Relaxed structures: TiTaO4

Films of TiTaO4 with (110) faces were cut to different thicknesses. Each has the bulk's composition, and bare surfaces. Indices refer to the conventional cell of the ordered crystal (I41md). On the tetragonal axes of the simpler crystal in which Ti and Ta aren't told apart, (110) is of the type {100}. The in-plane lattice was held at the bulk's, and all atoms relaxed.

TiTaO4 (I41md), spin-polarized, relaxed in PBE:
{"group": "I4_1md", "cell": {"a": 6.74, "c": 6.064}, "sites": [["O", "8b", 0, 0.3005, 0.7447], ["O", "8b", 0, 0.3011, 0.253], ["Ta", "4a", 0, 0, 0.2571], ["Ti", "4a", 0, 0, 0.7474]]}

The (110) surface of TiTaO4 (I41md), 4.8 Å film, spin-polarized, relaxed in PBE:
12
Lattice="5.6488 0.0001 0 -2.3941 5.1164 0 0 0 17.2852" pbc="T T F"
O 1.174 2.831 6.38
O 4.908 0.46 6.473
Ta 0.574 1.376 7.433
Ti 2.266 3.958 7.483
O -1.54 4.643 8.259
O 2.382 2.081 8.448
O -0.442 2.081 8.838
O 1.285 4.643 9.026
Ti -0.559 3.958 9.802
Ta 3.399 1.376 9.852
O 2.083 0.46 10.812
O 3.998 2.831 10.905

The (110) surface of TiTaO4 (I41md), 7.1 Å film, spin-polarized, relaxed in PBE:
18
Lattice="5.6488 0.0001 0 -2.3941 5.1164 0 0 0 19.6683" pbc="T T F"
O 5.143 0.326 6.465
O 1.171 2.83 6.456
Ti 2.436 3.842 7.435
Ta 0.719 1.311 7.543
O 2.561 1.927 8.295
O -1.4 4.555 8.267
O 1.402 4.526 8.806
O -0.364 2.005 8.893
Ta 3.542 1.129 9.834
Ti -0.285 3.993 9.834
O 3.597 3.079 10.775
O 1.878 0.629 10.863
O 4.681 0.578 11.373
O 0.698 3.221 11.401
Ta 2.51 3.765 12.125
Ti 0.82 1.277 12.233
O 2.137 2.238 13.203
O -1.955 4.818 13.212

The (110) surface of TiTaO4 (I41md), 9.5 Å film, spin-polarized, relaxed in PBE:
24
Lattice="5.6488 0.0001 0 -2.3941 5.1164 0 0 0 22.0514" pbc="T T F"
O 1.117 2.881 6.442
O 5.051 0.408 6.46
Ti 2.345 3.921 7.443
Ta 0.652 1.371 7.519
O -1.499 4.617 8.252
O 2.454 1.971 8.35
O 1.281 4.615 8.832
O -0.457 2.065 8.861
Ti -0.426 3.964 9.8
Ta 3.517 1.222 9.878
O 3.573 3.068 10.746
O 1.92 0.596 10.806
O 0.723 3.154 11.246
O 4.77 0.51 11.305
Ta 2.32 3.78 12.173
Ti 0.771 1.406 12.251
O 2.478 2.056 13.219
O -1.654 4.623 13.19
O 1.257 4.529 13.701
O -0.302 2.059 13.799
Ta -0.545 3.929 14.533
Ti 3.542 1.363 14.608
O 2.314 0.322 15.61
O 3.854 2.967 15.591
